Relaxed structures: InCu3Ga4O8

One point defect at a time was put into InCu3Ga4O8: O vacancy (site 2 of 4); O vacancy (site 4 of 4); Ga vacancy (site 1 of 2). The perfect cell has 32 atoms. Its lattice was held, and the atoms relaxed.

A neutral O vacancy (site 2 of 4) in InCu3Ga4O8 (Pmm2), 32-atom cell, spin-polarized, relaxed in r2SCAN:
31
Lattice="-5.9186 0 0 2.9593 0 5.1552 0 11.9239 0" pbc="T T T"
Ga -5.905 9.102 0.007
Ga -2.973 9.102 0.007
Cu -4.439 0.005 0.949
O -4.439 1.86 0.891
O -1.48 1.858 0.876
O -1.48 10.045 0.87
O -4.439 10.06 0.916
Cu -1.48 11.921 0.914
O -2.954 3.976 1.712
O -0.005 3.976 1.712
Cu -2.941 5.941 1.71
Cu -0.018 5.941 1.71
O -2.949 7.932 1.707
O -0.011 7.932 1.707
Ga -4.439 2.919 2.572
Ga -1.48 2.88 2.567
Ga -1.48 8.995 2.568
Ga 1.48 8.981 2.589
O -2.972 1.84 3.396
O 0.012 1.84 3.396
O -2.984 10.051 3.412
O 0.025 10.051 3.412
Cu -2.988 11.915 3.367
Cu 0.029 11.915 3.367
O -1.48 3.753 4.296
O 1.48 3.837 4.301
In -1.48 5.944 4.329
In 1.48 6.113 4.313
O -1.48 8.175 4.31
Ga 0.006 2.844 5.146
Ga 2.953 2.844 5.146

A neutral O vacancy (site 2 of 4) in InCu3Ga4O8 (Pmm2), 32-atom cell, spin-polarized, relaxed in PBEsol:
31
Lattice="-5.9302 0 0 2.9651 0 5.1599 0 11.899 0" pbc="T T T"
Ga -5.918 9.085 0.008
Ga -2.978 9.085 0.008
O -4.448 1.85 0.893
O -1.483 1.849 0.877
O -4.448 10.04 0.923
O -1.483 10.033 0.877
Cu -1.483 11.896 0.929
Cu -4.448 0.002 0.963
O -2.959 3.983 1.709
O -0.006 3.983 1.709
Cu -2.944 5.928 1.709
Cu -0.021 5.928 1.709
O -2.952 7.894 1.707
O -0.013 7.894 1.707
Ga -4.448 2.92 2.573
Ga -1.483 2.876 2.567
Ga -1.483 8.972 2.57
Ga 1.483 8.95 2.598
O -2.978 1.832 3.395
O 0.013 1.832 3.395
O -2.989 10.037 3.412
O 0.024 10.037 3.412
Cu -2.998 11.889 3.359
Cu 0.033 11.889 3.359
O -1.483 3.747 4.299
O 1.483 3.837 4.305
In -1.483 5.931 4.337
In 1.483 6.122 4.324
O -1.483 8.152 4.315
Ga 0.007 2.836 5.148
Ga 2.958 2.836 5.148

A neutral O vacancy (site 4 of 4) in InCu3Ga4O8 (Pmm2), 32-atom cell, relaxed in r2SCAN:
31
Lattice="-5.9186 0 0 2.9593 0 5.1552 0 11.9239 0" pbc="T T T"
Ga -2.972 2.821 0.024
Ga -0.013 2.831 0.03
Ga -2.956 9.07 0.003
Cu -4.448 0 0.948
Cu -1.476 0.008 0.947
O -4.446 1.837 0.905
O -1.495 1.842 0.908
O -4.456 10.063 0.893
O -1.454 10.074 0.893
O -2.971 3.944 1.736
O -0.009 3.909 1.738
Cu -2.999 5.937 1.732
O -2.939 7.996 1.714
Cu 0.037 5.958 1.794
Ga -1.487 2.899 2.593
Ga 1.464 2.887 2.593
Ga -4.428 9.018 2.569
Ga -1.498 9.062 2.575
Cu -2.972 0.043 3.345
O -2.967 10.132 3.347
O -0.014 1.822 3.433
O -2.971 1.858 3.426
O 0.005 10.055 3.368
Cu -0.001 11.913 3.358
O -1.489 3.776 4.331
O 1.462 3.772 4.332
In 1.352 5.961 4.277
O -1.503 8.202 4.305
O 1.514 8.2 4.326
In -1.62 5.968 4.456
Ga -2.956 9.242 5.061

A neutral O vacancy (site 4 of 4) in InCu3Ga4O8 (Pmm2), 32-atom cell, relaxed in PBEsol:
31
Lattice="-5.9302 0 0 2.9651 0 5.1599 0 11.899 0" pbc="T T T"
Ga -2.95 2.802 0.037
Ga 0.023 2.834 0.05
O -4.429 1.822 0.932
O -1.465 1.856 0.934
O -4.559 9.992 0.892
O -1.563 10.076 0.854
Cu -1.51 0.024 0.958
Cu -4.49 11.86 1.008
Cu -2.924 5.93 1.746
O -2.949 7.919 1.685
O -2.938 3.982 1.76
O 0.035 3.96 1.766
Cu 0.205 6.019 1.867
Ga 1.208 8.563 2.419
Ga -1.451 2.91 2.617
Ga 1.496 2.904 2.613
Ga -1.671 9.159 2.571
Cu -3.022 0.072 3.331
O -0.084 10.003 3.317
O -3.092 10.165 3.312
Cu 0.001 11.861 3.316
O 0.019 1.808 3.445
O -2.947 1.879 3.441
O -1.611 8.177 4.264
O 1.446 8.165 4.323
O -1.458 3.783 4.362
O 1.489 3.785 4.359
In -1.272 5.981 4.361
In 1.711 5.96 4.561
Ga -3.065 9.307 4.982
Ga -0.094 9.084 5.105

A neutral Ga vacancy (site 1 of 2) in InCu3Ga4O8 (Pmm2), 32-atom cell, spin-polarized, relaxed in r2SCAN:
31
Lattice="-5.9186 0 0 2.9593 0 5.1552 0 11.9239 0" pbc="T T T"
O -4.345 1.826 0.855
O -1.397 1.826 0.855
O -4.422 9.948 0.894
O -1.32 9.948 0.894
Cu -4.372 11.851 0.906
Cu -1.369 11.851 0.906
O -2.871 3.941 1.672
O 0.089 3.949 1.721
Cu -2.871 5.816 1.671
Cu 0.089 5.85 1.74
O 0.089 7.756 1.718
O -2.871 7.695 1.777
Ga -4.352 2.865 2.564
Ga -1.39 2.865 2.564
Ga -4.354 8.852 2.553
Ga -1.388 8.852 2.553
O 0.089 9.945 3.306
Cu -2.871 11.83 3.323
Cu 0.089 11.844 3.337
O -2.871 1.784 3.373
O 0.089 1.817 3.404
O -2.871 9.947 3.359
O -1.534 7.802 4.217
O 1.711 7.802 4.217
O -1.44 3.86 4.268
O 1.617 3.86 4.268
In -2.871 5.874 4.272
Ga -2.871 2.778 5.12
Ga 0.089 2.901 5.106
In 0.089 8.801 5.113
Ga -2.871 8.97 5.108

A neutral Ga vacancy (site 1 of 2) in InCu3Ga4O8 (Pmm2), 32-atom cell, spin-polarized, relaxed in PBEsol:
31
Lattice="-5.9302 0 0 2.9651 0 5.1599 0 11.899 0" pbc="T T T"
O -4.352 1.814 0.855
O -1.401 1.814 0.855
O -4.43 9.936 0.897
O -1.323 9.936 0.897
Cu -4.383 11.826 0.914
Cu -1.369 11.826 0.914
O -2.876 3.941 1.671
O 0.089 3.951 1.717
Cu -2.876 5.805 1.678
Cu 0.089 5.84 1.734
O 0.089 7.732 1.716
O -2.876 7.672 1.779
Ga -4.359 2.862 2.564
Ga -1.393 2.862 2.564
Ga -4.361 8.831 2.558
Ga -1.392 8.831 2.558
O 0.089 9.934 3.31
Cu -2.876 11.804 3.322
Cu 0.089 11.822 3.329
O -2.876 1.774 3.375
O 0.089 1.809 3.406
O -2.876 9.932 3.365
O -1.535 7.771 4.225
O 1.713 7.771 4.225
O -1.446 3.868 4.272
O 1.623 3.868 4.272
In -2.876 5.85 4.273
Ga -2.876 2.768 5.124
Ga 0.089 2.894 5.11
In 0.089 8.786 5.119
Ga -2.876 8.947 5.116
